GePb4C (P3m1)

GePb4C was built from GeSi4C (P3m1; itself made from Si by substitution) by replacing Si by Pb.

VASP relaxed the cell in r2SCAN, with PBE PAW potentials (C, Ge_d, Pb_d), a 520 eV cutoff, Gaussian smearing of 0.1 eV. A copy was also relaxed with PBEsol (Quantum ESPRESSO), the machine-learned potential PET-OMAD-S and LAK (VASP).

Computing times, on virtual CPUs of a shared server
Method | k-points | One run
r2SCAN (VASP) | 11×11×4 | not given
r2SCAN (GPAW) | 11×11×4 | 2.3 min on 8 CPUs
PBEsol (Quantum ESPRESSO) | 11×11×4 | not given
LAK (VASP) | 11×11×4 | not given
PET-OMAD-S | n/a | under 1 s on 1 CPU
One run is the wall time to compute the 6-atom cell from scratch, at fixed geometry with those k-points, plus any analysis of its bands, orbitals and charges, which differs between methods.

An atom moved by 0.8 Å as the cell relaxed, so its bonds may not be those that it was built with. The cell's proportions changed by 60% as it relaxed. A machine-learned potential finds that this structure, once disturbed, distorts and gains at least 33 meV per atom. The density of states is a broadened average over interpolated bands, and can be 20% or more from the value at the Fermi level itself. The formation energy's elemental references include diamond-cubic C.

data_GePb4C
_symmetry_space_group_name_H-M 'P3m1'
_symmetry_Int_Tables_number 156
_cell_length_a 3.63
_cell_length_b 3.63
_cell_length_c 14.465
_cell_angle_alpha 90
_cell_angle_beta 90
_cell_angle_gamma 120
loop_
_atom_site_label
_atom_site_fract_x
_atom_site_fract_y
_atom_site_fract_z
C1 0.6667 0.3333 0.3827
Pb1 0 0 0.68
Pb2 0.3333 0.6667 0.8709
Pb3 0 0 0.4528
Pb4 0.3333 0.6667 0.1091
Ge1 0.6667 0.3333 0.2546

Property | r2SCAN | PBEsol | PET-OMAD-S | LAK
Formation energy (eV/atom) | 0.533 | 0.561 | 0.565 | 0.525
Volume per atom (Å³) | 27.51 | 26.31 | 26.59 | 31.14
Density of states at E_F (states/eV per atom) | 0.40 | 0.42 | n/a | 0.35

It has no band gap in r2SCAN.

At 0 K, PET-OMAD-S finds it unstable, with imaginary vibration in a supercell of 24 atoms (down to 49i cm⁻¹). In r2SCAN it is unstable against its elements.